Relaxed structures: Pt2InP

A uniaxial stress strained Pt2InP along [001]. Positive strain is tensile. Indices refer to the conventional cell of the ordered crystal (Pmn21). The atoms and the rest of the lattice relaxed, so that the only stress is the imposed one.

Pt2InP (Pmn21), -2% uniaxial strain along [001], relaxed in PBEsol (VASP):
{"group": "Pmn2_1", "cell": {"a": 3.544, "b": 6.475, "c": 5.844}, "sites": [["In", "2a", 0, 0.4618, 0.0887], ["P", "2a", 0, 0.9154, 0.4203], ["Pt", "2a", 0, 0.2078, 0.6902], ["Pt", "2a", 0, 0.7893, 0.8009]]}

Pt2InP (Pmn21), -1% uniaxial strain along [001], relaxed in PBEsol (VASP):
{"group": "Pmn2_1", "cell": {"a": 3.518, "b": 6.468, "c": 5.903}, "sites": [["In", "2a", 0, 0.462, 0.0866], ["P", "2a", 0, 0.9158, 0.422], ["Pt", "2a", 0, 0.2077, 0.6908], ["Pt", "2a", 0, 0.7897, 0.8007]]}

Pt2InP (Pmn21), +1% uniaxial strain along [001], relaxed in PBEsol (VASP):
{"group": "Pmn2_1", "cell": {"a": 3.464, "b": 6.46, "c": 6.023}, "sites": [["In", "2a", 0, 0.4624, 0.0827], ["P", "2a", 0, 0.9172, 0.425], ["Pt", "2a", 0, 0.2078, 0.6923], ["Pt", "2a", 0, 0.7906, 0.8]]}

Pt2InP (Pmn21), +2% uniaxial strain along [001], relaxed in PBEsol (VASP):
{"group": "Pmn2_1", "cell": {"a": 3.437, "b": 6.458, "c": 6.082}, "sites": [["In", "2a", 0, 0.4627, 0.0808], ["P", "2a", 0, 0.9181, 0.4264], ["Pt", "2a", 0, 0.2078, 0.6932], ["Pt", "2a", 0, 0.791, 0.7995]]}

Pt2InP (Pmn21), +2% uniaxial strain along [001], other dimensions held, relaxed in PBEsol (VASP):
{"group": "Pmn2_1", "cell": {"a": 3.491, "b": 6.462, "c": 6.082}, "sites": [["In", "2a", 0, 0.4635, 0.0832], ["P", "2a", 0, 0.9174, 0.4251], ["Pt", "2a", 0, 0.2056, 0.6929], ["Pt", "2a", 0, 0.7886, 0.7989]]}
